Monoclinic MoTi2Se6 from first principles

This crystal was derived from MoSn2Se6 (C2/m; itself made from SnSe2 by substitution) by replacing Sn by Ti.

Method
Structure relaxed by rVV10 in a DFT program.

Computing times, on virtual CPUs of a shared Intel Xeon (Granite Rapids) server
Method | k-points | One run
rVV10 | 8×6×8 | 2.6 min on 2 CPUs
HSEsol | 5×3×5 | 3.8 min on 4 CPUs
One run is the wall time to compute the 9-atom cell from scratch, at fixed geometry with those k-points, plus any analysis of its bands, orbitals and charges, which differs between methods.

A machine-learned potential finds that this structure, once disturbed, distorts and gains at least 22 meV per atom. The density of states is a broadened average over interpolated bands, and can be 20% or more from the value at the Fermi level itself. The geometry comes from the rVV10 functional, which tends to make lattice constants too large, by up to about 3%.

Structure
The crystal is monoclinic (C2/m). Its primitive cell in POSCAR format:
MoTi2Se6
1.0
0 3.4904 0
0.0194 0 6.181
9.1035 -1.7452 -0.0116
Se Mo Ti
6 1 2
Direct
0.5549 0.7333 0.1098
0.4451 0.2667 0.8902
0.2222 0.748 0.4444
0.1111 0.2625 0.2221
0.8889 0.7375 0.7779
0.7778 0.252 0.5556
0 0 0
0.6622 0.9975 0.3244
0.3378 0.0025 0.6756

Properties
Method | Formation energy (eV/atom) | Volume per atom (Å³) | Density of states at E_F (states/eV per atom)
rVV10 | −0.828 | 21.82 | 0.64

It has no band gap in rVV10, and the states at the Fermi level are mainly Mo d, Se p and Ti d.